Computed properties of CuAgInGaO4 (P3m1)

CuAgInGaO4 was modelled from Cu2InAlO4 (P-3m1; itself made from CuInO2 by substitution) by replacing Al by Ga, then replacing 50% of the Cu by Li in an ordered pattern, then replacing Li by Ag.

How was it computed?
We optimised the atoms and lattice with plane-wave PBE, keeping the symmetry. For comparison we relaxed it with the machine-learned potential SevenNet-0.

Computing times, on virtual CPUs of a shared Intel Xeon (Granite Rapids) server
Method | k-points | One run
PBE | 14×14×4 | 2 min on 1 CPU
r2SCAN | 14×14×4 | 3.4 min on 2 CPUs
SevenNet-0 | n/a | under 1 s on 1 CPU
One run is the wall time to compute the 8-atom cell from scratch, at fixed geometry with those k-points, plus any analysis of its bands, orbitals and charges, which differs between methods.

The density of states is a broadened average over interpolated bands, and can be 20% or more from the value at the Fermi level itself.

What does the calculation predict?
Method | Formation energy (eV/atom) | Volume per atom (Å³) | Bulk modulus (GPa) | Density of states at E_F (states/eV per atom)
PBE | −1.122 | 13.35 | n/a | 0.05
SevenNet-0 | −1.178 | 13.37 | 129 | n/a

It has no band gap in PBE, and the states at the Fermi level are mainly Cu d.

What is known of its stability?
At 0 K, SevenNet-0 finds no imaginary vibration in a supercell of 32 atoms.

Where are the atoms?
data_CuAgInGaO4
_symmetry_space_group_name_H-M 'P3m1'
_symmetry_Int_Tables_number 156
_cell_length_a 3.184
_cell_length_b 3.184
_cell_length_c 12.163
_cell_angle_alpha 90
_cell_angle_beta 90
_cell_angle_gamma 120
loop_
_atom_site_label
_atom_site_fract_x
_atom_site_fract_y
_atom_site_fract_z
O1 0.3333 0.6667 0.1054
O2 0.6667 0.3333 0.5686
O3 0.3333 0.6667 0.4104
O4 0.6667 0.3333 0.9156
Ga1 0 0 0.4897
Ag1 0.6667 0.3333 0.7423
Cu1 0.3333 0.6667 0.2578
In1 0 0 0.0102